Relaxed structures: Cu2ZnSnS4

Biaxial strain was applied to Cu2ZnSnS4 in the (110) plane. Positive strain is tensile. The atoms and the rest of the lattice relaxed, so that the only stress is the imposed one.

Cu2ZnSnS4 (I-4), relaxed in HSE06 (VASP):
{"group": "I-4", "cell": {"a": 5.447, "c": 10.868}, "sites": [["Cu", "2a", 0, 0, 0], ["Cu", "2d", 0, 0.5, 0.75], ["S", "8g", 0.2417, 0.7453, 0.8779], ["Sn", "2c", 0, 0.5, 0.25], ["Zn", "2b", 0, 0, 0.5]]}

Cu2ZnSnS4 (I-4), relaxed in BEEF-vdW (VASP):
{"group": "I-4", "cell": {"a": 5.51, "c": 11.002}, "sites": [["Cu", "2a", 0, 0, 0], ["Cu", "2d", 0, 0.5, 0.75], ["S", "8g", 0.2373, 0.7429, 0.8789], ["Sn", "2c", 0, 0.5, 0.25], ["Zn", "2b", 0, 0, 0.5]]}

Cu2ZnSnS4 (I-4), +0.8% biaxial strain in the (110) plane, relaxed in HSE06 (VASP):
{"group": "C2", "cell": {"a": 7.655, "b": 10.96, "c": 5.453, "beta": 134.58}, "sites": [["Cu", "2a", 0, 0.001, 0], ["Cu", "2b", 0, 0.7506, 0.5], ["S", "4c", 0.2423, 0.877, 0.9882], ["S", "4c", 0.2452, 0.6216, 0.5031], ["Sn", "2b", 0, 0.2506, 0.5], ["Zn", "2a", 0, 0.5007, 0]]}

Cu2ZnSnS4 (I-4), +0.8% biaxial strain in the (110) plane, relaxed in PBEsol (VASP):
{"group": "C2", "cell": {"a": 7.552, "b": 10.847, "c": 5.379, "beta": 134.57}, "sites": [["Cu", "2a", 0, 0.0008, 0], ["Cu", "2b", 0, 0.7507, 0.5], ["S", "4c", 0.2321, 0.8789, 0.9729], ["S", "4c", 0.2409, 0.6196, 0.5088], ["Sn", "2b", 0, 0.2507, 0.5], ["Zn", "2a", 0, 0.5008, 0]]}

Cu2ZnSnS4 (I-4), +0.8% biaxial strain in the (110) plane, relaxed in r2SCAN (VASP):
{"group": "C2", "cell": {"a": 7.606, "b": 10.909, "c": 5.417, "beta": 134.58}, "sites": [["Cu", "2a", 0, 0.0006, 0], ["Cu", "2b", 0, 0.7506, 0.5], ["S", "4c", 0.2361, 0.8782, 0.9785], ["S", "4c", 0.2426, 0.6203, 0.5065], ["Sn", "2b", 0, 0.2508, 0.5], ["Zn", "2a", 0, 0.501, 0]]}

Cu2ZnSnS4 (I-4), +0.8% biaxial strain in the (110) plane, relaxed in BEEF-vdW (VASP):
{"group": "C2", "cell": {"a": 7.747, "b": 11.091, "c": 5.516, "beta": 134.6}, "sites": [["Cu", "2a", 0, 0.0007, 0], ["Cu", "2b", 0, 0.7506, 0.5], ["S", "4c", 0.2374, 0.8781, 0.9805], ["S", "4c", 0.243, 0.6206, 0.5055], ["Sn", "2b", 0, 0.2507, 0.5], ["Zn", "2a", 0, 0.5007, 0]]}

Cu2ZnSnS4 (I-4), +1.6% biaxial strain in the (110) plane, relaxed in HSE06 (VASP):
{"group": "C2", "cell": {"a": 7.616, "b": 11.047, "c": 5.461, "beta": 134.2}, "sites": [["Cu", "2a", 0, 0.0017, 0], ["Cu", "2b", 0, 0.7511, 0.5], ["S", "4c", 0.243, 0.8762, 0.9895], ["S", "4c", 0.2452, 0.6212, 0.5027], ["Sn", "2b", 0, 0.2511, 0.5], ["Zn", "2a", 0, 0.5013, 0]]}

Cu2ZnSnS4 (I-4), +1.6% biaxial strain in the (110) plane, relaxed in PBEsol (VASP):
{"group": "C2", "cell": {"a": 7.503, "b": 10.933, "c": 5.383, "beta": 134.15}, "sites": [["Cu", "2a", 0, 0.0016, 0], ["Cu", "2b", 0, 0.7514, 0.5], ["S", "4c", 0.2321, 0.8781, 0.9731], ["S", "4c", 0.2411, 0.619, 0.5088], ["Sn", "2b", 0, 0.2514, 0.5], ["Zn", "2a", 0, 0.5015, 0]]}

Cu2ZnSnS4 (I-4), +1.6% biaxial strain in the (110) plane, relaxed in r2SCAN (VASP):
{"group": "C2", "cell": {"a": 7.56, "b": 10.995, "c": 5.422, "beta": 134.17}, "sites": [["Cu", "2a", 0, 0.0012, 0], ["Cu", "2b", 0, 0.7512, 0.5], ["S", "4c", 0.2364, 0.8774, 0.979], ["S", "4c", 0.2428, 0.6198, 0.5065], ["Sn", "2b", 0, 0.2514, 0.5], ["Zn", "2a", 0, 0.5018, 0]]}

Cu2ZnSnS4 (I-4), +1.6% biaxial strain in the (110) plane, relaxed in BEEF-vdW (VASP):
{"group": "C2", "cell": {"a": 7.704, "b": 11.179, "c": 5.523, "beta": 134.21}, "sites": [["Cu", "2a", 0, 0.0013, 0], ["Cu", "2b", 0, 0.751, 0.5], ["S", "4c", 0.2377, 0.8774, 0.981], ["S", "4c", 0.2431, 0.6202, 0.5053], ["Sn", "2b", 0, 0.2513, 0.5], ["Zn", "2a", 0, 0.5013, 0]]}

Cu2ZnSnS4 (I-4), +2.4% biaxial strain in the (110) plane, relaxed in HSE06 (VASP):
{"group": "C2", "cell": {"a": 7.576, "b": 11.134, "c": 5.469, "beta": 133.82}, "sites": [["Cu", "2a", 0, 0.0024, 0], ["Cu", "2b", 0, 0.7515, 0.5], ["S", "4c", 0.2436, 0.8755, 0.9907], ["S", "4c", 0.2451, 0.6208, 0.5022], ["Sn", "2b", 0, 0.2516, 0.5], ["Zn", "2a", 0, 0.5018, 0]]}

Cu2ZnSnS4 (I-4), +2.4% biaxial strain in the (110) plane, relaxed in PBEsol (VASP):
{"group": "C2", "cell": {"a": 7.457, "b": 11.019, "c": 5.388, "beta": 133.74}, "sites": [["Cu", "2a", 0, 0.0023, 0], ["Cu", "2b", 0, 0.752, 0.5], ["S", "4c", 0.2321, 0.8773, 0.9733], ["S", "4c", 0.2413, 0.6184, 0.5089], ["Sn", "2b", 0, 0.2521, 0.5], ["Zn", "2a", 0, 0.5021, 0]]}

Cu2ZnSnS4 (I-4), +2.4% biaxial strain in the (110) plane, relaxed in r2SCAN (VASP):
{"group": "C2", "cell": {"a": 7.517, "b": 11.082, "c": 5.428, "beta": 133.78}, "sites": [["Cu", "2a", 0, 0.002, 0], ["Cu", "2b", 0, 0.7519, 0.5], ["S", "4c", 0.2367, 0.8767, 0.9797], ["S", "4c", 0.2428, 0.6193, 0.5062], ["Sn", "2b", 0, 0.2519, 0.5], ["Zn", "2a", 0, 0.5022, 0]]}

Cu2ZnSnS4 (I-4), +2.4% biaxial strain in the (110) plane, relaxed in BEEF-vdW (VASP):
{"group": "C2", "cell": {"a": 7.663, "b": 11.267, "c": 5.531, "beta": 133.82}, "sites": [["Cu", "2a", 0, 0.0019, 0], ["Cu", "2b", 0, 0.7514, 0.5], ["S", "4c", 0.2379, 0.8767, 0.9816], ["S", "4c", 0.2432, 0.6198, 0.5051], ["Sn", "2b", 0, 0.2518, 0.5], ["Zn", "2a", 0, 0.5018, 0]]}

Cu2ZnSnS4 (I-4), +2.4% biaxial strain in the (110) plane, other dimensions held, relaxed in HSE06 (VASP):
{"group": "C2", "cell": {"a": 7.707, "b": 11.134, "c": 5.515, "beta": 134.32}, "sites": [["Cu", "2a", 0, 0.9988, 0], ["Cu", "2b", 0, 0.7494, 0.5], ["S", "4c", 0.2442, 0.8782, 0.4981], ["S", "4c", 0.2472, 0.6237, 0.9918], ["Sn", "2b", 0, 0.249, 0.5], ["Zn", "2a", 0, 0.4989, 0]]}

Cu2ZnSnS4 (I-4), +2.4% biaxial strain in the (110) plane, other dimensions held, relaxed in PBEsol (VASP):
{"group": "C2", "cell": {"a": 7.603, "b": 11.019, "c": 5.441, "beta": 134.32}, "sites": [["Cu", "2a", 0, 0.9988, 0], ["Cu", "2b", 0, 0.7491, 0.5], ["S", "4c", 0.233, 0.8804, 0.4913], ["S", "4c", 0.2416, 0.6218, 0.9744], ["Sn", "2b", 0, 0.2488, 0.5], ["Zn", "2a", 0, 0.4989, 0]]}

Cu2ZnSnS4 (I-4), +2.4% biaxial strain in the (110) plane, other dimensions held, relaxed in r2SCAN (VASP):
{"group": "C2", "cell": {"a": 7.655, "b": 11.082, "c": 5.478, "beta": 134.32}, "sites": [["Cu", "2a", 0, 0.9993, 0], ["Cu", "2b", 0, 0.7493, 0.5], ["S", "4c", 0.2373, 0.8796, 0.4939], ["S", "4c", 0.2433, 0.6225, 0.9808], ["Sn", "2b", 0, 0.2488, 0.5], ["Zn", "2a", 0, 0.4984, 0]]}

Cu2ZnSnS4 (I-4), +2.4% biaxial strain in the (110) plane, other dimensions held, relaxed in BEEF-vdW (VASP):
{"group": "C2", "cell": {"a": 7.793, "b": 11.267, "c": 5.577, "beta": 134.32}, "sites": [["Cu", "2a", 0, 0.9992, 0], ["Cu", "2b", 0, 0.7495, 0.5], ["S", "4c", 0.2388, 0.8793, 0.4951], ["S", "4c", 0.2439, 0.6225, 0.9826], ["Sn", "2b", 0, 0.2488, 0.5], ["Zn", "2a", 0, 0.4989, 0]]}
